Computed properties of Mg3RuAu2 (P4/mmm)

This crystal was modelled from Mg3IrAu2 (P4/mmm) by replacing Ir by Ru.

Structure relaxed by r2SCAN in the program VASP. Also run on that structure: the hybrid HSE06 (VASP). Relaxed separately: PBEsol (VASP) and the machine-learned potential PET-OMat-S.

Computing times, on virtual CPUs of a shared Intel Xeon server
Method | k-points | One run
r2SCAN (VASP) | 11×11×4 | not given
r2SCAN (GPAW) | 11×11×4 | 1.8 min on 8 CPUs
PBEsol (VASP) | 11×11×4 | not given
MN15-L (VASP) | 11×11×4 | not given
LAK (VASP) | 11×11×4 | not given
HSE06 (VASP) | 10×10×4 | not given
PET-OMat-S | n/a | under 1 s on 1 CPU
PBEsol+DMFT (w2dynamics) | 12×12×4 | not given
One run is the wall time to compute the 6-atom cell from scratch, at fixed geometry with those k-points, plus any analysis of its bands, orbitals and charges, which differs between methods. HSE06 (VASP) takes its exact exchange from every second k-point along each axis. DMFT's k-points and times are for primitive cells, which can have fewer atoms, and one run covers its bands and all the iterations of its loop.

HSE06 tends to make a metal's bands too wide and its moments too large, so a GGA is often nearer to measurement. The density of states is a broadened average over interpolated bands, and can be 20% or more from the value at the Fermi level itself.

The crystal is tetragonal (P4/mmm). Its primitive cell in fractional coordinates:
a, b, c = 3.308, 3.308, 9.024 Å; α, β, γ = 90°, 90°, 90°
Mg 0 0 0
Mg 0 0 0.3467
Mg 0 0 0.6533
Ru 0.5 0.5 0.5
Au 0.5 0.5 0.1714
Au 0.5 0.5 0.8286

At 0 K, PBEsol finds no imaginary vibration at the zone centre, though PET-OMat-S finds a vibration that is very soft or unstable.

Property | r2SCAN | HSE06 | PBEsol | PET-OMat-S
Formation energy (eV/atom) | −0.361 | n/a | −0.315 | −0.338
Volume per atom (Å³) | 16.46 | n/a | 16.31 | 16.99
Bulk modulus (GPa) | 106 | n/a | 106 | 91
Density of states at E_F (states/eV per atom) | 0.48 | 0.27 | 0.56 | n/a
Shear modulus (GPa) | 43 | n/a | n/a | 34
Highest phonon at Γ (cm⁻¹) | n/a | n/a | 334 | 320

It has no band gap in r2SCAN, and the states at the Fermi level are mainly Ru d. It has none in HSE06 either. Dynamical mean-field theory (PBEsol+DMFT in w2dynamics; U = 4.7 eV and J = 0.62 eV on Ru d) describes the paramagnet at 600 K. Such results depend on U and J. The paramagnet is a Fermi liquid. It has a mass enhancement of 1.2 and no large unscreened d moment.